Rb3Cr2Cl9 (P63/mmc)

Rb3Cr2Cl9 was derived from Rb3Mo2Cl9 (P63/mmc) by replacing Mo by Cr.

r2SCAN: meta-GGA DFT (our DFT code), gave the structure
PBE0: hybrid DFT (VASP), at the r2SCAN geometry
PBEsol: plane-wave DFT (our DFT code), relaxed for itself

Computing times, on virtual CPUs of a shared Intel Xeon (Granite Rapids) server
Method | k-points | One run
r2SCAN (our DFT code) | 4×4×1 | 1.8 min on 8 CPUs
PBEsol (our DFT code) | 4×4×1 | 72 s on 4 CPUs
r2SCAN+rVV10 (our DFT code) | 4×4×1 | 48 s on 12 CPUs
PBE0 (VASP) | 2×2×1 | not given
One run is the wall time to compute the 28-atom cell from scratch, at fixed geometry with those k-points, plus any analysis of its bands, orbitals and charges, which differs between methods.

Bulk Rb3Cr2Cl9 was computed with parallel spins. At its relaxed geometry under PBEsol, the lower of two antiparallel starts ends within 15 meV per magnetic atom, so the true order is left open.

Hexagonal, P63/mmc (No. 194), with a = 7.023 Å, c = 17.788 Å
Cl 12k (0.3503, 0.1752, 0.0919), 6h (0.5140, 0.0280, 1/4)
Rb 2b (0, 0, 1/4), 4f (1/3, 2/3, 0.0694)
Cr 4f (2/3, 1/3, 0.1611)

Cr has 6 Cl at 2.28 to 2.44 Å.

Property | r2SCAN | PBE0 | PBEsol
Band gap (eV) | 2.44 | 4.56 | 1.53
Formation energy (eV/atom) | −1.903 | n/a | −1.591
Spin moment per atom (μB) | 0.43 | 0.43 | 0.43
Volume per atom (Å³) | 27.14 | n/a | 26.31
Bulk modulus (GPa) | 14 | n/a | 13
Harmonic-mean electron mass (m_e) | 2.277 | n/a | 2.029

In r2SCAN the valence edge is mainly Cr d and Cl p; the conduction edge is mainly Cr d and Cl p.

The measured lattice constant a is 6.9876 Å at 296 K (Hartwig, 2003), while r2SCAN gives 7.023 Å. The measured lattice constant c is 17.633 Å at 296 K (Hartwig, 2003), while r2SCAN gives 17.788 Å. The measured volume per atom is 26.63 Å³ at 296 K (Hartwig, 2003), while r2SCAN gives 27.14 Å³.

At 0 K, PBEsol finds no imaginary vibration at the zone centre.